Crystal record: V2Ru (Cmcm)

The starting structure is a calculated one from the Alexandria database (agm002028714).

r2SCAN: meta-GGA DFT (VASP), gave the structure
PBEsol: plane-wave DFT (VASP), relaxed for itself
MACE-MPA-0: machine-learned potential, relaxed for itself

Computing times, on virtual CPUs of a shared Intel Xeon server
Method | k-points | One run
r2SCAN (VASP) | 13×9×13 | not given
r2SCAN (GPAW) | 13×9×13 | 6.7 min on 8 CPUs
PBEsol (VASP) | 13×9×13 | not given
MS1 (VASP) | 13×9×13 | not given
MACE-MPA-0 | n/a | under 1 s on 1 CPU
One run is the wall time to compute the 6-atom cell from scratch, at fixed geometry with those k-points, plus any analysis of its bands, orbitals and charges, which differs between methods.

The density of states is a broadened average over interpolated bands, and can be 20% or more from the value at the Fermi level itself.

Property | Method and value
Formation energy (eV/atom) | r2SCAN gives −0.367, PBEsol gives −0.305, MACE-MPA-0 gives −0.308
Volume per atom (Å³) | r2SCAN gives 13.25, PBEsol gives 12.97, MACE-MPA-0 gives 13.51
Bulk modulus (GPa) | MACE-MPA-0 gives 242
Density of states at E_F (states/eV per atom) | r2SCAN gives 0.63, PBEsol gives 0.68

It has no band gap in r2SCAN, and the states at the Fermi level are mainly V d.

At 0 K, MACE-MPA-0 finds no imaginary vibration in a supercell of 24 atoms.

The crystal is orthorhombic (Cmcm). Its primitive cell in extended XYZ format, in Å:
6
Lattice="2.9652 0 0 0 0 4.2318 1.4826 -6.3343 0" pbc="T T T"
V 1.483 -5.238 3.174
V 2.965 -1.096 1.058
V 2.965 -3.17 3.174
V 1.483 -3.164 1.058
Ru 1.483 -1.043 3.174
Ru 2.965 -5.291 1.058